Relaxed structures: CrVO4

A uniaxial stress strained CrVO4 along [001]. Positive strain is tensile. The atoms and the rest of the lattice relaxed, so that the only stress is the imposed one.

CrVO4 (Cmcm), -0.5% uniaxial strain along [001], spin-polarized, relaxed in PBE (Quantum ESPRESSO):
{"group": "Cmcm", "cell": {"a": 5.591, "b": 8.362, "c": 6.073}, "sites": [["Cr", "4a", 0, 0, 0], ["O", "8f", 0, 0.232, 0.5323], ["O", "8g", 0.2329, 0.0233, 0.25], ["V", "4c", 0, 0.3538, 0.75]]}

CrVO4 (Cmcm), -1% uniaxial strain along [001], spin-polarized, relaxed in PBE (Quantum ESPRESSO):
{"group": "Cmcm", "cell": {"a": 5.598, "b": 8.369, "c": 6.042}, "sites": [["Cr", "4a", 0, 0, 0], ["O", "8f", 0, 0.232, 0.5314], ["O", "8g", 0.2333, 0.0232, 0.25], ["V", "4c", 0, 0.3539, 0.75]]}

CrVO4 (Cmcm), -1.5% uniaxial strain along [001], spin-polarized, relaxed in PBE (Quantum ESPRESSO):
{"group": "Cmcm", "cell": {"a": 5.604, "b": 8.377, "c": 6.012}, "sites": [["Cr", "4a", 0, 0, 0], ["O", "8f", 0, 0.232, 0.5305], ["O", "8g", 0.2338, 0.023, 0.25], ["V", "4c", 0, 0.3539, 0.75]]}

CrVO4 (Cmcm), -1.5% uniaxial strain along [001], other dimensions held, spin-polarized, relaxed in PBE (Quantum ESPRESSO):
{"group": "Cmcm", "cell": {"a": 5.585, "b": 8.355, "c": 6.012}, "sites": [["Cr", "4a", 0, 0, 0], ["O", "8f", 0, 0.2324, 0.53], ["O", "8g", 0.2338, 0.0222, 0.25], ["V", "4c", 0, 0.354, 0.75]]}
